Relaxed structures: NbW

The Nb and W atoms of NbW were arranged in different patterns on the sites that they share. All patterns used one cell of 8 atoms, and the atoms and the lattice relaxed.

NbW (R-3m), relaxed in PBE (VASP):
{"group": "R-3m", "cell": {"a": 9.143, "c": 5.616}, "sites": [["Nb", "3b", 0, 0, 0.5], ["Nb", "9e", 0, 0.5, 0], ["W", "3a", 0, 0, 0], ["W", "9d", 0, 0.5, 0.5]]}

NbW (I41/amd), relaxed in PBE (VASP):
{"group": "I4_1/amd", "origin": 2, "cell": {"a": 6.468, "c": 6.474}, "sites": [["Nb", "8c", 0, 0, 0], ["W", "8d", 0, 0, 0.5]]}
